Relaxed structures: CdSe

In CdSe, a fraction x of the Se atoms was replaced by S. Every composition used one cell of 8 atoms with 4 of these sites, and the atoms and the lattice relaxed.

Cd4Se3S (P-43m), relaxed in PBE+D3 (GPAW):
{"group": "P-43m", "cell": {"a": 6.034}, "sites": [["Cd", "4e", 0.2562, 0.2562, 0.7438], ["S", "1b", 0.5, 0.5, 0.5], ["Se", "3d", 0, 0, 0.5]]}

Cd4SeS3 (P-43m), relaxed in PBE+D3 (GPAW):
{"group": "P-43m", "cell": {"a": 5.908}, "sites": [["Cd", "4e", 0.256, 0.256, 0.256], ["S", "3c", 0, 0.5, 0.5], ["Se", "1a", 0, 0, 0]]}

CdS (F-43m), relaxed in PBE+D3 (GPAW):
{"group": "F-43m", "cell": {"a": 5.845}, "sites": [["Cd", "4a", 0, 0, 0], ["S", "4d", 0.25, 0.25, 0.75]]}
